Ni5Ga3Pb2 (Cmcm)

The starting structure is that of Ni5Ga3Sn2 (Cmcm), with Sn replaced by Pb.

VASP relaxed the atoms and the lattice in PBE, with PBE PAW potentials (Ni_pv, Ga_d, Pb_d), a 520 eV cutoff, Gaussian smearing of 0.1 eV and 7×7×2 k-points along the computed cell's own vectors. The spins are collinear and spin–orbit coupling is left out, so no moment has an orbital part. An atom's moment is the part within a sphere round it, so the atoms' moments needn't add up to the cell's.

Computing times, on virtual CPUs of a shared Intel Xeon server
Method | k-points | Work | Runs | Total CPU time
PBE (VASP) | 7×7×2 | 1 cell of 20 atoms, relaxed | 5 | 8.3 h
A total includes any relaxation, mostly from another method's geometry, and further runs for band edges, spin states, other properties or references, whose cells and meshes can differ.

The PBE formation energy is against the pure elements, each relaxed by the same method, and has no fitted corrections. In a test on known compounds, such values lay typically 0.05 eV per atom from measured enthalpies, and over 0.18 in one case of ten. It doesn't show whether the crystal is stable against other compounds.

The crystal is orthorhombic, Cmcm (No. 63), with a = 4.156 Å, b = 12.531 Å, c = 11.783 Å. These and the sites are of the conventional cell, and the computed one has 20 atoms.

Element | Site | Position | Spin moment in PBE (μB)
Ni | 8f | 0, 0.3405, 0.1130 | 0.00
Ni | 8f | 0, 0.0192, 0.6119 | 0.00
Ni | 4c | 0, 0.1627, 1/4 | 0.00
Ga | 8f | 0, 0.1678, 0.0281 | 0.00
Ga | 4b | 0, 1/2, 0 | 0.00
Pb | 4c | 0, 0.2034, 3/4 | 0.00
Pb | 4c | 0, 0.5324, 1/4 | 0.00

Property | Method and value
Net spin moment of the 20-atom cell | PBE gives 0.00 μB
Formation energy | PBE gives −0.129 eV/atom
Volume | PBE gives 15.34 Å³ per atom

In PBE the state given has no atom with a moment of 0.1 μB or more, and no gap or one of under 0.1 eV. Its spins started with sizes of 1.5 μB on Ni. The crystal was first relaxed from a start with parallel spins, and two other patterns of signs were then tried at that geometry. Both ended with much the same moments as the first. An order that wasn't tried may lie lower. The relaxation kept the symmetry of the atoms and their starting spins. Any distortions of under 0.02 Å were then averaged out.